Relaxed structures: Ga2SSeTe

Films of Ga2SSeTe with (010) faces were cut to different thicknesses. Each has the bulk's composition, and bare surfaces. Indices refer to the conventional cell of the ordered crystal (Cm). The in-plane lattice was held at the bulk's, and all atoms relaxed.

The (010) surface of Ga2SSeTe (Cm), 3.9 Å film, relaxed in HSE06:
10
Lattice="11.77 -0.0454 0 -0.3087 5.811 0 0 0 14.9496" pbc="T T F"
Te 1.616 4.096 6.073
Se 5.786 4.216 6.347
Ga 3.823 3.127 6.948
S 9.581 4.134 6.858
Ga 7.617 3.2 7.366
Ga 1.886 0.318 7.583
Ga 9.862 0.199 8.002
S 3.85 1.251 8.092
Se 0.055 1.333 8.602
Te 7.655 1.168 8.876

The (010) surface of Ga2SSeTe (Cm), 3.9 Å film, relaxed in PBEsol:
10
Lattice="11.5963 0.0004 0 -0.282 5.6702 0 0 0 14.9496" pbc="T T F"
Te 1.535 3.965 6.102
Se 5.713 4.2 6.313
Ga 3.784 3.066 6.924
S 9.524 4.03 6.876
Ga 7.52 3.168 7.354
Ga 1.863 0.333 7.596
Ga 9.723 0.231 8.025
S 3.867 1.194 8.073
Se 0.055 1.364 8.636
Te 7.474 1.13 8.847

The (010) surface of Ga2SSeTe (Cm), 3.9 Å film, relaxed in r2SCAN:
10
Lattice="11.737 -0.0022 0 -0.2867 5.7776 0 0 0 14.9496" pbc="T T F"
Te 1.622 4.079 6.051
Se 5.781 4.224 6.366
Ga 3.825 3.12 6.941
S 9.574 4.134 6.869
Ga 7.609 3.215 7.387
Ga 1.884 0.327 7.563
Ga 9.837 0.23 8.008
S 3.849 1.246 8.081
Se 0.056 1.336 8.584
Te 7.634 1.189 8.899

The (010) surface of Ga2SSeTe (Cm), 5.8 Å film, relaxed in HSE06:
15
Lattice="11.77 -0.0454 0 -0.3087 5.811 0 0 0 16.8991" pbc="T T F"
Se 5.784 3.407 5.236
Te 2.045 4.851 6.107
S 9.303 4.381 6.467
Ga 7.584 3.056 6.675
Ga 3.968 3.351 6.707
Te 7.486 1.151 8.45
Se 11.612 1.201 8.45
S 3.988 1.975 8.45
Ga 9.545 5.443 8.45
Ga 1.306 5.528 8.45
Ga 7.584 3.056 10.224
Ga 3.968 3.351 10.192
S 9.303 4.381 10.432
Te 2.045 4.851 10.792
Se 5.784 3.407 11.663

The (010) surface of Ga2SSeTe (Cm), 5.8 Å film, relaxed in PBEsol:
15
Lattice="11.5963 0.0004 0 -0.282 5.6702 0 0 0 16.8991" pbc="T T F"
Se 5.692 3.634 5.524
Te 1.819 4.556 6.16
S 9.336 4.284 6.478
Ga 7.568 3.043 6.771
Ga 3.783 3.127 6.765
Ga 1.78 0.036 8.45
Te 7.411 1.076 8.45
Se 11.47 1.412 8.45
S 3.823 1.592 8.45
Ga 9.565 5.379 8.45
Ga 7.568 3.043 10.128
Ga 3.783 3.127 10.135
S 9.336 4.284 10.422
Te 1.819 4.556 10.739
Se 5.692 3.634 11.375

The (010) surface of Ga2SSeTe (Cm), 5.8 Å film, relaxed in r2SCAN:
15
Lattice="11.737 -0.0022 0 -0.2867 5.7776 0 0 0 16.8991" pbc="T T F"
Se 5.774 3.591 5.436
Te 1.955 4.732 6.13
S 9.374 4.362 6.479
Ga 7.632 3.084 6.741
Ga 3.877 3.244 6.75
Te 7.502 1.137 8.45
Se 11.588 1.33 8.45
S 3.838 1.762 8.45
Ga 9.636 5.444 8.45
Ga 1.458 5.726 8.45
Ga 3.877 3.244 10.149
Ga 7.632 3.084 10.158
S 9.374 4.362 10.421
Te 1.955 4.732 10.769
Se 5.774 3.591 11.463

The (010) surface of Ga2SSeTe (Cm), 7.8 Å film, relaxed in HSE06:
20
Lattice="11.77 -0.0454 0 -0.3087 5.811 0 0 0 18.8487" pbc="T T F"
Se 5.762 3.771 5.709
Te 1.87 4.484 6.062
S 9.48 4.382 6.545
Ga 3.859 3.162 6.914
Ga 7.664 3.215 6.922
Ga 1.868 0.045 8.215
Ga 9.595 5.667 8.375
Se -0.054 1.398 8.501
S 3.786 1.495 8.474
Te 7.593 1.232 8.554
Te 1.553 4.16 10.294
Se 5.676 4.281 10.348
S 9.517 4.377 10.375
Ga 3.864 2.784 10.473
Ga 7.599 2.928 10.634
Ga 9.898 0.234 11.935
Ga 1.934 0.332 11.927
S 3.749 1.499 12.303
Te 7.909 1.556 12.787
Se 0.031 0.888 13.139

The (010) surface of Ga2SSeTe (Cm), 7.8 Å film, relaxed in PBEsol:
20
Lattice="11.5963 0.0004 0 -0.282 5.6702 0 0 0 18.8487" pbc="T T F"
Se 5.682 3.876 5.832
Te 1.771 4.327 6.131
S 9.474 4.243 6.556
Ga 7.601 3.174 6.937
Ga 3.812 3.112 6.996
Ga 1.823 0.059 8.269
Ga 9.478 5.558 8.371
Te 7.416 1.164 8.523
S 3.797 1.396 8.502
Se 11.517 1.445 8.523
Te 1.477 3.998 10.326
S 9.454 4.231 10.346
Se 5.578 4.28 10.326
Ga 3.821 2.723 10.478
Ga 7.48 2.894 10.58
Ga 1.943 0.339 11.912
Ga 9.751 0.277 11.853
S 3.817 1.408 12.293
Te 7.71 1.492 12.717
Se 0.025 1.04 13.017

The (010) surface of Ga2SSeTe (Cm), 7.8 Å film, relaxed in r2SCAN:
20
Lattice="11.737 -0.0022 0 -0.2867 5.7776 0 0 0 18.8487" pbc="T T F"
Se 5.759 3.851 5.783
Te 1.855 4.449 6.074
S 9.504 4.361 6.557
Ga 3.856 3.159 6.935
Ga 7.673 3.229 6.934
Ga 1.856 0.053 8.224
Ga 9.593 5.661 8.377
Te 7.561 1.236 8.545
Se -0.068 1.405 8.474
S 3.794 1.475 8.474
Te 1.549 4.126 10.303
Se 5.657 4.293 10.375
S 9.519 4.362 10.374
Ga 3.868 2.773 10.471
Ga 7.581 2.941 10.624
Ga 1.948 0.341 11.915
Ga 9.868 0.269 11.914
S 3.779 1.473 12.292
Te 7.867 1.559 12.774
Se 0.033 0.963 13.066

The (010) surface of Ga2SSeTe (Cm), 9.7 Å film, relaxed in HSE06:
25
Lattice="11.77 -0.0454 0 -0.3087 5.811 0 0 0 20.7982" pbc="T T F"
Se 5.781 3.777 5.679
Te 1.902 4.525 6.127
S 9.534 4.356 6.558
Ga 7.717 3.185 6.822
Ga 3.891 3.195 6.921
Ga 1.851 0.095 8.28
Se 11.683 1.384 8.319
Te 7.575 1.163 8.401
Ga 9.631 5.626 8.423
S 3.8 1.536 8.509
Ga 3.761 2.898 10.399
Ga 7.613 2.896 10.399
Te 1.552 4.309 10.399
Se 5.675 4.283 10.399
S 9.471 4.311 10.399
S 3.8 1.536 12.29
Te 7.575 1.163 12.397
Ga 9.631 5.626 12.375
Ga 1.851 0.095 12.518
Se 11.683 1.384 12.48
Ga 3.891 3.195 13.878
Ga 7.717 3.185 13.976
S 9.534 4.356 14.24
Te 1.902 4.525 14.672
Se 5.781 3.777 15.119

The (010) surface of Ga2SSeTe (Cm), 9.7 Å film, relaxed in PBEsol:
25
Lattice="11.5963 0.0004 0 -0.282 5.6702 0 0 0 20.7982" pbc="T T F"
Se 5.721 3.885 5.83
Te 1.803 4.358 6.174
S 9.528 4.231 6.609
Ga 7.659 3.152 6.885
Ga 3.842 3.139 6.993
Ga 1.806 0.108 8.311
Se 11.497 1.488 8.321
Te 7.404 1.102 8.411
S 3.807 1.431 8.528
Ga 9.516 5.54 8.452
Ga 3.702 2.817 10.399
Ga 7.502 2.854 10.399
Te 1.454 4.15 10.399
S 9.413 4.185 10.399
Se 5.575 4.262 10.399
S 3.807 1.431 12.27
Ga 9.516 5.54 12.346
Te 7.404 1.102 12.387
Ga 1.806 0.108 12.488
Se 11.497 1.488 12.478
Ga 3.842 3.139 13.806
Ga 7.659 3.152 13.914
S 9.528 4.231 14.189
Te 1.803 4.358 14.624
Se 5.721 3.885 14.968

The (010) surface of Ga2SSeTe (Cm), 9.7 Å film, relaxed in r2SCAN:
25
Lattice="11.737 -0.0022 0 -0.2867 5.7776 0 0 0 20.7982" pbc="T T F"
Se 5.784 3.845 5.75
Te 1.892 4.493 6.137
S 9.556 4.347 6.575
Ga 7.728 3.204 6.844
Ga 3.891 3.193 6.945
Ga 1.84 0.106 8.287
Se 11.64 1.435 8.323
Te 7.549 1.171 8.4
Ga 9.629 5.627 8.433
S 3.804 1.515 8.512
Ga 3.758 2.88 10.399
Ga 7.597 2.91 10.399
Te 1.542 4.279 10.399
Se 5.652 4.288 10.399
S 9.476 4.296 10.399
S 3.804 1.515 12.286
Te 7.549 1.171 12.398
Ga 9.629 5.627 12.365
Ga 1.84 0.106 12.511
Se 11.64 1.435 12.475
Ga 3.891 3.193 13.853
Ga 7.728 3.204 13.955
S 9.556 4.347 14.224
Te 1.892 4.493 14.661
Se 5.784 3.845 15.048
